C10H8Br2Cl2Sb2Pt (P-1)

C10H8Br2Cl2Sb2Pt was built from C10H8Br2Cl2N2Pt (P-1) by replacing N by Sb.

How was it computed?
The geometry is from r2SCAN+D3(BJ) (our DFT code, 500 eV cutoff) under symmetry constraints. Values from the hybrid HSE06+D3(BJ) (our DFT code) follow a separate relaxation.

Computing times, on virtual CPUs of a shared AMD EPYC server
Method | k-points | One run
r2SCAN+D3(BJ) (our DFT code) | 8×4×3 | 2.7 min on 1 CPU
r2SCAN+D3(BJ) (VASP) | 8×4×3 | not given
r2SCAN (our DFT code) | 8×4×3 | 1.9 min on 1 CPU
HSE06+D3(BJ) (our DFT code) | 4×2×2 | 96 s on 2 CPUs
One run is the wall time to compute the 25-atom cell from scratch, at fixed geometry with those k-points, plus any analysis of its bands, orbitals and charges, which differs between methods. Semilocal runs correct the energies, forces and stresses of HSE06+D3(BJ) (our DFT code) for a coarse k-mesh, and a single run's time leaves them out.

An atom moved by 2.1 Å as the cell relaxed, so its bonds may not be those that it was built with. The cell's proportions changed by 43% as it relaxed. Spin-orbit coupling is left out of the properties listed below, though the crystal holds Pt and Sb. The formation energy's elemental references include the Br2 molecule and diamond-cubic C. HSE06+D3(BJ) (our DFT code): In tests on layered crystals, this functional made a layer's own lattice about 1% too small, and put the layers about 3% too close. The HSE06+D3(BJ) k-mesh is coarse, which can put its gap about 0.05 eV off.

What does the calculation predict?
Property | Method and value
Band gap (eV) | r2SCAN+D3(BJ) gives 0.44, HSE06+D3(BJ) gives 0.89
Formation energy (eV/atom) | r2SCAN+D3(BJ) gives 0.014, HSE06+D3(BJ) gives 0.070
Volume per atom (Å³) | r2SCAN+D3(BJ) gives 14.52, HSE06+D3(BJ) gives 14.22

In r2SCAN+D3(BJ) the gap is direct.

Where are the atoms?
data_C10H8Br2Cl2Sb2Pt
_symmetry_space_group_name_H-M 'P-1'
_symmetry_Int_Tables_number 2
_cell_length_a 3.951
_cell_length_b 8.614
_cell_length_c 10.749
_cell_angle_alpha 86.26
_cell_angle_beta 88.33
_cell_angle_gamma 84.14
loop_
_atom_site_label
_atom_site_fract_x
_atom_site_fract_y
_atom_site_fract_z
H1 0.5917 0.0118 0.6437
H2 0.2211 0.5096 0.4206
H3 0.4336 0.4098 0.2326
H4 0.6687 0.5554 0.0569
C1 0.5749 0.1256 0.6815
C2 0.3204 0.7469 0.3862
C3 0.3184 0.5928 0.3525
C4 0.4411 0.5348 0.2395
C5 0.5764 0.6154 0.1383
Sb1 0.4401 0.1477 0.8651
Cl1 0.9757 0.2056 0.1332
Br1 0.1603 0.782 0.5542
Pt1 0 0 0